Orthorhombic Lu4PdPtN4 from first principles

This crystal was derived from La2PtN2 (I4/mmm) by replacing 50% of the Pt by Pd in an ordered pattern, then replacing La by Lu.

We optimised the atoms and lattice with plane-wave r2SCAN in VASP, keeping the symmetry. For comparison we relaxed it with PBEsol (VASP) and the machine-learned potential PET-OMat-S.

Computing times, on virtual CPUs of a shared Intel Xeon server
Method | k-points | One run
r2SCAN (VASP) | 6×6×6 | not given
r2SCAN (GPAW) | 6×6×6 | 12 min on 8 CPUs
PBEsol (VASP) | 6×6×6 | not given
r2SCAN+rVV10 (VASP) | 6×6×6 | not given
TASK (VASP) | 6×6×6 | not given
HSE06 (VASP) | 6×6×6 | not given
PET-OMat-S | n/a | under 1 s on 1 CPU
One run is the wall time to compute the 10-atom cell from scratch, at fixed geometry with those k-points, plus any analysis of its bands, orbitals and charges, which differs between methods. HSE06 (VASP) takes its exact exchange from every second k-point along each axis.

The density of states is a broadened average over interpolated bands, and can be 20% or more from the value at the Fermi level itself.

The crystal is orthorhombic (Cmmm). Its primitive cell in JSON:
{"lattice_angstrom": [[-3.3361, 3.3361, 0.0], [-3.3358, -3.3358, 0.0], [1.6679, 1.6679, 6.3306]], "species": ["N", "N", "N", "N", "Lu", "Lu", "Lu", "Lu", "Pd", "Pt"], "fractional": [[0.0, 0.1661, 0.3322], [0.5, 0.6658, 0.3317], [0.5, 0.3342, 0.6683], [0.0, 0.8339, 0.6678], [0.0, 0.3441, 0.6882], [0.5, 0.844, 0.688], [0.5, 0.156, 0.312], [0.0, 0.6559, 0.3118], [0.0, 0.0, 0.0], [0.5, 0.5, 0.0]]}

At 0 K, PET-OMat-S finds no imaginary vibration in a supercell of 80 atoms.

Formation energy (eV/atom): r2SCAN gives −1.657, PBEsol gives −1.551, PET-OMat-S gives −1.540
Volume per atom (Å³): r2SCAN gives 14.09, PBEsol gives 13.74, PET-OMat-S gives 14.13
Bulk modulus (GPa): PET-OMat-S gives 157
Density of states at E_F (states/eV per atom): r2SCAN gives 0.07, PBEsol gives 0.12

It has no band gap in r2SCAN. It has none in HSE06 either.